Tetragonal Pb2Al from first principles

Pb2Al was modelled from In2Al (Fmmm; itself made from In by substitution) by replacing In by Pb.

Method
Structure relaxed by PBE in the program VASP. Relaxed separately: the machine-learned potential PET-OMat-S.

Computing times, on virtual CPUs of a shared server
Method | k-points | One run
PBE (VASP) | 12×12×12 | 94 s on 1 CPU
PET-OMat-S | n/a | under 1 s on 1 CPU
One run is the wall time to compute the 3-atom cell from scratch, at fixed geometry with those k-points, plus any analysis of its bands, orbitals and charges, which differs between methods.

The density of states is a broadened average over interpolated bands, and can be 20% or more from the value at the Fermi level itself. The Fermi velocity is from interpolated bands, which at times puts it 10 to 20% too low.

Structure
The crystal is tetragonal (I4/mmm). Its primitive cell in extended XYZ format, in Å:
3
Lattice="2.5548 2.5548 0 -2.5548 2.5548 0 2.5548 0 6.3544" pbc="T T T"
Al 0 0 0
Pb 0 2.555 1.832
Pb 2.555 2.555 4.522

Stability
At 0 K, PET-OMat-S finds no imaginary vibration in a supercell of 24 atoms. In PBE it is unstable against its elements.

Properties
Property | PBE | PET-OMat-S
Formation energy (eV/atom) | 0.167 | 0.158
Volume per atom (Å³) | 27.65 | 27.89
Bulk modulus (GPa) | n/a | 32
Density of states at E_F (states/eV per atom) | 0.59 | n/a
Mean Fermi velocity (10⁵ m/s) | 9.0 | n/a

It has no band gap in PBE, and the states at the Fermi level are mainly Pb p.